Crystal record: AgAu2Sb2 (I4/mmm)

AgAu2Sb2 was built from LiAu2P2 (I4/mmm; itself made from LiCu2P2 by substitution) by replacing P by Sb, then replacing Li by Ag.

How was it computed?
The geometry is from PBE (VASP, 520 eV cutoff) under symmetry constraints. Values from the machine-learned potential PET-MAD-S 1.6 and PBEsol (our DFT code) follow a separate relaxation.

Computing times, on virtual CPUs of a shared Intel Xeon (Granite Rapids) server
Method | k-points | One run
PBE (VASP) | 9×9×9 | not given
PBEsol (our DFT code) | 9×9×9 | 18 s on 1 CPU
r2SCAN+SOC (our DFT code) | 9×9×9 | 7.5 min on 2 CPUs
PET-MAD-S 1.6 | n/a | under 1 s on 1 CPU
One run is the wall time to compute the 5-atom cell from scratch, at fixed geometry with those k-points, plus any analysis of its bands, orbitals and charges, which differs between methods.

The cell's proportions changed by 51% as it relaxed. A machine-learned potential finds that this structure, once disturbed, distorts and gains at least 82 meV per atom. The density of states is a broadened average over interpolated bands, and can be 20% or more from the value at the Fermi level itself.

Where are the atoms?
The crystal is tetragonal (I4/mmm). Its primitive cell in extended XYZ format, in Å:
5
Lattice="0 -3.9228 0 -3.9228 0 0 1.9614 -1.9614 -7.6177" pbc="T T T"
Ag 0 0 0
Sb 0 -3.923 -6.016
Sb -1.961 -1.961 -1.602
Au -1.961 -3.923 -3.809
Au 0 -1.961 -3.809

What does the calculation predict?
Formation energy (eV/atom): PBE gives 0.162, PET-MAD-S 1.6 gives 0.244, PBEsol gives 0.184
Volume per atom (Å³): PBE gives 23.44, PET-MAD-S 1.6 gives 23.00, PBEsol gives 22.16
Density of states at E_F (states/eV per atom): PBE gives 0.48, PBEsol gives 0.48

It has no band gap in PBE.

What is known of its stability?
At 0 K, PET-MAD-S 1.6 finds a vibration that is very soft or unstable. In PBE it is unstable against its elements.